Trigonal InMnCl3 from first principles

This crystal was built from InMnF3 (R3m) by replacing F by Cl.

PBEsol: plane-wave DFT (GPAW), gave the structure
HSEsol: hybrid DFT (VASP), at the PBEsol geometry
PBE: plane-wave DFT (ABINIT), at the PBEsol geometry

Computing times, on virtual CPUs of a shared server
Method | k-points | One run
PBEsol (GPAW) | 5×5×5 | 2.2 min on 2 CPUs
PBE (ABINIT) | 5×5×5 | not given
HSEsol (VASP) | 3×3×3 | not given
One run is the wall time to compute the 5-atom cell from scratch, at fixed geometry with those k-points, plus any analysis of its bands, orbitals and charges, which differs between methods.

A machine-learned potential finds that this structure, once disturbed, distorts and gains at least 7 meV per atom. The HSEsol k-mesh misses a band edge, which was reached by a step of 0.67 eV along the PBEsol bands. The formation energy's elemental references include antiferromagnetic fcc Mn. Bulk InMnCl3 was computed with parallel spins. At its relaxed geometry under PBEsol, the lower of two antiparallel starts ends about 140 meV per magnetic atom lower, so the moment, gap and stability given are not the ground state's.

The crystal is trigonal (R3m). Its primitive cell in POSCAR format:
InMnCl3
1.0
3.5011 2.0214 2.8867
-3.5011 2.0214 2.8867
0 -4.0427 2.8867
Cl Mn In
3 1 1
Direct
0.53 0.53 0.0202
0.53 0.0202 0.53
0.0202 0.53 0.53
0.5136 0.5136 0.5136
0.9715 0.9715 0.9715

Mn has 6 Cl at 2.45 to 2.52 Å; In has 3 Cl at 3.12 Å.

At 0 K, PBEsol finds no imaginary vibration at the zone centre.

Band gap (eV): PBEsol gives 0.73, HSEsol gives 3.60, PBE gives 1.04
Formation energy (eV/atom): PBEsol gives −0.909
Spin moment per atom (μB): PBEsol gives 1.00, HSEsol gives 1.00, PBE gives 1.00
Volume per atom (Å³): PBEsol gives 24.51
Bulk modulus (GPa): PBEsol gives 34
Shear modulus (GPa): PBEsol gives 15
Debye temperature from elasticity (K): PBEsol gives 231
Highest TO phonon at Γ (cm⁻¹): PBEsol gives 242

In PBEsol the valence edge is mainly Mn d and Cl p; the conduction edge is mainly Mn d.